CsRbLi2Hg2Te4 (Cmm2)

CsRbLi2Hg2Te4 was derived from CsLiHgTe2 (Cmme) by replacing 50% of the Cs by Rb in an ordered pattern.

r2SCAN: meta-GGA DFT (our DFT code), gave the structure
HSE06: hybrid DFT (our DFT code), at the r2SCAN geometry
PBEsol: plane-wave DFT (our DFT code), relaxed for itself
HISS+SOC: hybrid DFT (our DFT code), at the r2SCAN geometry

Computing times, on virtual CPUs of a shared AMD EPYC server
Method | k-points | One run
r2SCAN (our DFT code) | 5×5×4 | 1.9 min on 1 CPU
PBEsol (our DFT code) | 5×5×4 | 67 s on 1 CPU
SCAN (GPAW) | 5×5×4 | not given
HLE17 (VASP) | 5×5×4 | not given
HSE06 (our DFT code) | 3×3×2 | 54 s on 2 CPUs
HISS+SOC (our DFT code) | 3×3×2 | 3.4 min on 6 CPUs
One run is the wall time to compute the 10-atom cell from scratch, at fixed geometry with those k-points, plus any analysis of its bands, orbitals and charges, which differs between methods.

HISS is a doubly range-separated hybrid on PBE, with exact exchange only at middle range.

data_CsRbLi2Hg2Te4
_symmetry_space_group_name_H-M 'Cmm2'
_symmetry_Int_Tables_number 35
_cell_length_a 6.642
_cell_length_b 15.776
_cell_length_c 6.903
_cell_angle_alpha 90
_cell_angle_beta 90
_cell_angle_gamma 90
loop_
_atom_site_label
_atom_site_fract_x
_atom_site_fract_y
_atom_site_fract_z
Li1 0.25 0.25 0.999
Te1 0 0.1372 0.779
Te2 0 0.3641 0.2195
Rb1 0 0 0.2835
Cs1 0 0.5 0.7243
Hg1 0 0.2503 0.4987

Li has 4 Te at 2.87 to 2.88 Å.

Band gap (eV): r2SCAN gives 1.95, HSE06 gives 2.38, PBEsol gives 1.51, HISS+SOC gives 2.50
Formation energy (eV/atom): r2SCAN gives −0.885, PBEsol gives −0.716
Volume per atom (Å³): r2SCAN gives 36.17, PBEsol gives 34.12
Mean static permittivity: r2SCAN gives 10.0
Bulk modulus (GPa): PBEsol gives 16
Harmonic-mean hole mass (m_e): r2SCAN gives 1.34, PBEsol gives 1.14
Mean electronic permittivity: r2SCAN gives 5.03, PBEsol gives 6.01

In r2SCAN the valence edge is mainly Te p.

At 0 K, r2SCAN finds no imaginary vibration at the zone centre, though PBEsol finds a vibration that is very soft or unstable.